Relaxed structures: TaNbRu2

In TaNbRu2, one Ta atom in 8 was replaced by Zr or W. All runs used one cell of 32 atoms, in which the atoms and the lattice relaxed.

Zr substituting for Ta in TaNbRu2 (P4/mmm), 1 in 8, relaxed in PBEsol (VASP):
{"group": "I4/mmm", "cell": {"a": 8.624, "c": 13.434}, "sites": [["Nb", "4d", 0, 0.5, 0.25], ["Nb", "4e", 0, 0, 0.2499], ["Nb", "8f", 0.25, 0.25, 0.25], ["Ru", "16n", 0, 0.2486, 0.3836], ["Ru", "16n", 0, 0.2541, 0.1197], ["Ta", "2b", 0, 0, 0.5], ["Ta", "4c", 0, 0.5, 0], ["Ta", "8h", 0.2497, 0.2497, 0], ["Zr", "2a", 0, 0, 0]]}

W substituting for Ta in TaNbRu2 (P4/mmm), 1 in 8, relaxed in PBEsol (VASP):
{"group": "I4/mmm", "cell": {"a": 8.531, "c": 13.65}, "sites": [["Nb", "4d", 0, 0.5, 0.25], ["Nb", "4e", 0, 0, 0.2507], ["Nb", "8f", 0.25, 0.25, 0.25], ["Ru", "16n", 0, 0.2486, 0.1155], ["Ru", "16n", 0, 0.2509, 0.384], ["Ta", "2b", 0, 0, 0.5], ["Ta", "4c", 0, 0.5, 0], ["Ta", "8h", 0.2492, 0.2492, 0], ["W", "2a", 0, 0, 0]]}
